Relaxed structures: Sn2AsTe

In Sn2AsTe, every Te atom was replaced by S or Se. Each began in the structure of Sn2AsTe, and the atoms and the lattice relaxed within its symmetry.

Sn2AsTe (R-3m), relaxed in BEEF-vdW (VASP):
{"group": "R-3m", "cell": {"a": 4.319, "c": 21.651}, "sites": [["As", "3a", 0, 0, 0], ["Sn", "6c", 0, 0, 0.2597], ["Te", "3b", 0, 0, 0.5]]}

Sn2AsTe (R-3m), relaxed in HSE06 (our DFT code):
{"group": "R-3m", "cell": {"a": 4.231, "c": 21.078}, "sites": [["As", "3a", 0, 0, 0], ["Sn", "6c", 0, 0, 0.2594], ["Te", "3b", 0, 0, 0.5]]}

Sn2AsS (R-3m), relaxed in BEEF-vdW (VASP):
{"group": "R-3m", "cell": {"a": 4.137, "c": 20.456}, "sites": [["As", "3a", 0, 0, 0], ["S", "3b", 0, 0, 0.5], ["Sn", "6c", 0, 0, 0.2518]]}

Sn2AsS (R-3m), relaxed in HSE06 (our DFT code):
{"group": "R-3m", "cell": {"a": 4.055, "c": 20.014}, "sites": [["As", "3a", 0, 0, 0], ["S", "3b", 0, 0, 0.5], ["Sn", "6c", 0, 0, 0.2517]]}

Sn2AsSe (R-3m), relaxed in HSE06 (our DFT code):
{"group": "R-3m", "cell": {"a": 4.119, "c": 20.484}, "sites": [["As", "3a", 0, 0, 0], ["Se", "3b", 0, 0, 0.5], ["Sn", "6c", 0, 0, 0.2547]]}

Sn2AsSe (R-3m), held on the lattice of Sn2AsTe, relaxed in HSE06 (our DFT code):
{"group": "R-3m", "cell": {"a": 4.231, "c": 21.078}, "sites": [["As", "3a", 0, 0, 0], ["Se", "3b", 0, 0, 0.5], ["Sn", "6c", 0, 0, 0.2553]]}
